Relaxed structures: Li2IrReO6

One point defect at a time was put into Li2IrReO6: Li vacancy; Re vacancy. The perfect cell has 40 atoms. Its lattice was held, and the atoms relaxed.

A neutral Li vacancy in Li2IrReO6 (R-3), 40-atom cell, spin-polarized, relaxed in PBE (VASP):
{"group": "R3", "cell": {"a": 10.287, "c": 13.343}, "sites": [["Ir", "3a", 0, 0, 0.9987], ["Ir", "9b", 0.0009, 0.4994, 0.9999], ["Li", "3a", 0, 0, 0.7362], ["Li", "9b", 0.0012, 0.5017, 0.2729], ["Li", "9b", 0.1669, 0.8323, 0.0599], ["O", "9b", 0.0057, 0.6896, 0.7497], ["O", "9b", 0.0071, 0.1906, 0.7507], ["O", "9b", 0.0178, 0.1622, 0.419], ["O", "9b", 0.0226, 0.8512, 0.9152], ["O", "9b", 0.023, 0.3488, 0.9162], ["O", "9b", 0.1386, 0.6706, 0.9146], ["O", "9b", 0.1615, 0.1428, 0.5818], ["O", "9b", 0.1719, 0.0212, 0.084], ["Re", "3a", 0, 0, 0.4985], ["Re", "9b", 0.168, 0.8302, 0.8339]]}

A neutral Re vacancy in Li2IrReO6 (R-3), 40-atom cell, spin-polarized, relaxed in PBE (VASP):
{"group": "R-3", "cell": {"a": 10.287, "c": 13.343}, "sites": [["Ir", "3a", 0, 0, 0], ["Ir", "9e", 0, 0.5, 0], ["Li", "6c", 0, 0, 0.3367], ["Li", "18f", 0.0129, 0.5081, 0.2118], ["O", "18f", 0.0028, 0.3172, 0.2413], ["O", "18f", 0.0071, 0.1882, 0.7508], ["O", "18f", 0.0225, 0.1788, 0.4109], ["O", "18f", 0.0286, 0.8555, 0.9155], ["Re", "9d", 0, 0.5, 0.5]]}
